CrMn2Se3 (C2/m)

CrMn2Se3 was modelled from CrMn2Te3 (C2/m; itself made from MnTe by substitution) by replacing Te by Se.

How was it computed?
PBEsol: plane-wave DFT, gave the structure
MACE-MPA-0: machine-learned potential, relaxed for itself
r2SCAN: meta-GGA DFT, at the PBEsol geometry

Computing times, on virtual CPUs of a shared Intel Xeon (Granite Rapids) server
Method | k-points | One run
PBEsol | 8×5×3 | 1.9 min on 6 CPUs
r2SCAN | 8×5×3 | 1.8 min on 6 CPUs
HSE06 | 5×3×2 | 14 min on 8 CPUs
MACE-MPA-0 | n/a | under 1 s on 1 CPU
One run is the wall time to compute the 12-atom cell from scratch, at fixed geometry with those k-points, plus any analysis of its bands, orbitals and charges, which differs between methods.

The density of states is a broadened average over interpolated bands, and can be 20% or more from the value at the Fermi level itself. The formation energy's elemental references include antiferromagnetic fcc Mn. Bulk CrMn2Se3 was computed with one antiparallel order, which can lower its symmetry. At its relaxed geometry under PBEsol, the parallel order ends about 140 meV per magnetic atom higher, and no other order was tried.

What does the calculation predict?
Property | PBEsol | MACE-MPA-0 | r2SCAN
Formation energy (eV/atom) | −0.328 | −0.369 | n/a
Spin moment per atom (μB) | 0.15 | n/a | 0.17
Volume per atom (Å³) | 17.03 | 19.55 | n/a
Bulk modulus (GPa) | n/a | 59 | n/a
Density of states within 0.4 eV of E_F (states/eV per atom) | 0.50 | n/a | 0.34

It has no band gap in PBEsol, and the states at the Fermi level are mainly Mn d and Cr d.

What is known of its stability?
At 0 K, MACE-MPA-0 finds no imaginary vibration in a supercell of 48 atoms.

Where are the atoms?
The crystal is monoclinic (C2/m). Its primitive cell in extended XYZ format, in Å:
12
Lattice="0 3.6372 0 -0.0009 -0.0001 5.9635 9.4214 1.8186 -0.0011" pbc="T T T"
Cr 3.128 1.819 2.979
Cr 6.293 3.637 2.983
Mn 3.158 1.819 0.003
Mn 0 0 0
Mn 0 0 2.982
Mn 6.263 3.637 5.959
Se 1.069 1.819 4.47
Se 2.114 3.637 1.518
Se 7.306 1.819 4.444
Se 8.351 3.637 1.492
Se 4.189 3.637 4.405
Se 5.231 1.819 1.558